Computed properties of AuAsTe2 (R-3m)

This crystal was derived from CuBiSe2 (C2/m; itself made from MnS by substitution) by replacing Se by Te, then replacing Bi by As, then replacing Cu by Au.

r2SCAN: meta-GGA DFT (VASP), gave the structure
PBEsol: plane-wave DFT (VASP), relaxed for itself
SevenNet-l3i5: machine-learned potential, relaxed for itself

Computing times, on virtual CPUs of a shared Intel Xeon server
Method | k-points | One run
r2SCAN (VASP) | 10×10×10 | not given
r2SCAN (GPAW) | 10×10×10 | 4.1 min on 6 CPUs
PBEsol (VASP) | 10×10×10 | not given
HSE06 (VASP) | 6×6×6 | not given
SevenNet-l3i5 | n/a | under 1 s on 1 CPU
One run is the wall time to compute the 4-atom cell from scratch, at fixed geometry with those k-points, plus any analysis of its bands, orbitals and charges, which differs between methods.

A machine-learned potential finds that this structure, once disturbed, distorts and gains at least 34 meV per atom. The Fermi velocity is from interpolated bands, which at times puts it 10 to 20% too low. The density of states is a broadened average over interpolated bands, and can be 20% or more from the value at the Fermi level itself.

The crystal is trigonal (R-3m). Its primitive cell in POSCAR format:
AuAsTe2
1.0
3.5881 -2.0716 0.0067
3.5881 2.0716 0.0067
-2.4046 0 6.6642
Au Te As
1 2 1
Direct
0.5 0.5 0.5
0.7514 0.7514 0.2542
0.2486 0.2486 0.7458
0 0 0

Formation energy (eV/atom): r2SCAN gives 0.023, PBEsol gives −0.019, SevenNet-l3i5 gives −0.014
Volume per atom (Å³): r2SCAN gives 24.78, PBEsol gives 24.01, SevenNet-l3i5 gives 25.34
Density of states at E_F (states/eV per atom): r2SCAN gives 0.41, PBEsol gives 0.43
Mean Fermi velocity (10⁵ m/s): r2SCAN gives 9.8, PBEsol gives 9.9

It has no band gap in r2SCAN, and the states at the Fermi level are mainly Te p and Au d.

At 0 K, SevenNet-l3i5 finds it unstable, with imaginary vibration at the zone centre (down to 49i cm⁻¹). In r2SCAN it is unstable against its elements.